Relaxed structures: Si7CGe6

One point defect at a time was put into Si7CGe6: O interstitial; F interstitial. The perfect cell has 28 atoms. Its lattice was held, and the atoms relaxed.

Si7CGe6 (R3), relaxed in PBEsol (VASP):
{"group": "R3", "cell": {"a": 10.002, "c": 9.286}, "sites": [["C", "3a", 0, 0, 0.2475], ["Ge", "9b", 0.0546, 0.2417, 0.929], ["Ge", "9b", 0.1464, 0.7208, 0.2379], ["Si", "3a", 0, 0, 0.0386], ["Si", "9b", 0.0534, 0.2372, 0.6727], ["Si", "9b", 0.1684, 0.7021, 0.9817]]}

A neutral O interstitial in Si7CGe6 (R3), 28-atom cell, relaxed in r2SCAN (VASP):
29
Lattice="0 5.7807 6.1962 5.0062 2.8903 -6.1962 -5.0062 2.8903 -6.1962" pbc="T T T"
Ge 1.457 4.194 -8.452
Ge -2.08 5.225 -8.43
Ge 0.612 7.897 -8.399
Si 1.149 4.326 -6.078
Si -1.874 5.426 -6.056
Si 0.598 7.501 -6.031
Ge 3.475 4.486 -5.559
Ge -0.731 9.445 -5.577
Ge -2.902 3.333 -5.537
C -0.051 5.743 -5.422
Si -0.12 5.723 -3.488
Si -2.957 3.384 -3.163
Si 3.569 4.346 -3.194
Si -0.639 9.426 -3.195
Si 0.715 1.822 -2.965
Si 3.293 8.572 -2.974
Si -3.85 7.256 -2.896
Ge -0.723 3.653 -2.424
Ge -1.508 7.374 -2.436
Ge 1.921 5.76 -2.303
O 3.056 7.166 -2.248
Si -1.496 7.351 -0.058
Si -0.701 3.7 -0.039
Si 2.015 6.105 0.042
Ge 0.631 7.853 0.843
Ge -2.181 5.296 0.883
Ge 1.414 4.05 0.959
C 0.083 5.913 3.855
Si -0.03 5.788 5.802

A neutral O interstitial in Si7CGe6 (R3), 28-atom cell, relaxed in PBEsol (VASP):
29
Lattice="0 5.7745 6.1907 5.0008 2.8872 -6.1907 -5.0008 2.8872 -6.1907" pbc="T T T"
Ge 1.457 4.208 -8.448
Ge -2.071 5.229 -8.423
Ge 0.611 7.901 -8.381
Si 1.138 4.322 -6.074
Si -1.865 5.423 -6.052
Si 0.599 7.479 -6.018
Ge 3.47 4.476 -5.578
Ge -0.726 9.43 -5.58
Ge -2.9 3.329 -5.549
C -0.051 5.733 -5.423
Si -0.125 5.721 -3.498
Si -2.957 3.399 -3.174
Si 3.576 4.352 -3.213
Si -0.633 9.416 -3.198
Si 0.722 1.818 -2.964
Si 3.287 8.57 -2.958
Si -3.851 7.255 -2.883
Ge -0.716 3.649 -2.435
Ge -1.508 7.365 -2.432
Ge 1.913 5.75 -2.31
O 3.024 7.188 -2.157
Si -0.689 3.692 -0.051
Si -1.499 7.324 -0.05
Si 2.014 6.089 0.039
Ge 0.632 7.841 0.841
Ge -2.181 5.263 0.9
Ge 1.419 4.032 0.972
C 0.084 5.906 3.848
Si -0.031 5.775 5.785

A neutral F interstitial in Si7CGe6 (R3), 28-atom cell, spin-polarized, relaxed in r2SCAN (VASP):
29
Lattice="0 5.7807 6.1962 5.0062 2.8903 -6.1962 -5.0062 2.8903 -6.1962" pbc="T T T"
Ge 1.528 4.126 -8.368
Ge -2.093 5.279 -8.446
Ge 0.754 7.845 -8.401
Si -1.877 5.443 -6.09
Si 1.183 4.348 -6.013
Si 0.638 7.506 -6.031
Ge -2.836 3.341 -5.509
Ge 3.532 4.537 -5.536
C -0.069 5.754 -5.465
Ge -0.6 9.479 -5.464
Si -0.328 5.724 -3.585
Si 3.67 4.397 -3.181
F 1.105 6.497 -3.166
Si -2.826 3.302 -3.134
Si -0.591 9.462 -3.095
Si 0.712 1.776 -2.939
Si -3.846 7.249 -2.913
Si 3.292 8.424 -2.89
Ge -0.606 3.676 -2.405
Ge -1.559 7.411 -2.411
Ge 2.859 6.262 -2.071
Si -0.65 3.75 -0.035
Si -1.466 7.332 -0.033
Si 2.147 6.241 0.125
Ge 1.476 4.129 0.91
Ge -2.154 5.284 0.936
Ge 0.645 7.884 0.888
C 0.078 5.853 3.918
Si 0.029 5.802 5.867

A neutral F interstitial in Si7CGe6 (R3), 28-atom cell, spin-polarized, relaxed in PBEsol (VASP):
29
Lattice="0 5.7745 6.1907 5.0008 2.8872 -6.1907 -5.0008 2.8872 -6.1907" pbc="T T T"
Ge 1.531 4.125 -8.354
Ge -2.088 5.266 -8.436
Ge 0.752 7.834 -8.386
Si -1.867 5.446 -6.082
Si 1.172 4.347 -6.002
Si 0.636 7.488 -6.021
Ge 3.524 4.534 -5.553
Ge -2.834 3.344 -5.514
C -0.064 5.75 -5.46
Ge -0.59 9.472 -5.471
Si -0.338 5.716 -3.584
Si 3.67 4.377 -3.198
F 1.099 6.52 -3.15
Si -2.819 3.302 -3.14
Si -0.583 9.453 -3.1
Si 0.717 1.765 -2.932
Si -3.86 7.238 -2.902
Si 3.293 8.416 -2.878
Ge -0.595 3.669 -2.406
Ge -1.567 7.405 -2.414
Ge 2.866 6.24 -2.065
Si -0.644 3.754 -0.038
Si -1.473 7.317 -0.036
Si 2.14 6.236 0.136
Ge 1.481 4.118 0.922
Ge -2.159 5.273 0.944
Ge 0.634 7.881 0.893
C 0.08 5.848 3.915
Si 0.028 5.801 5.851
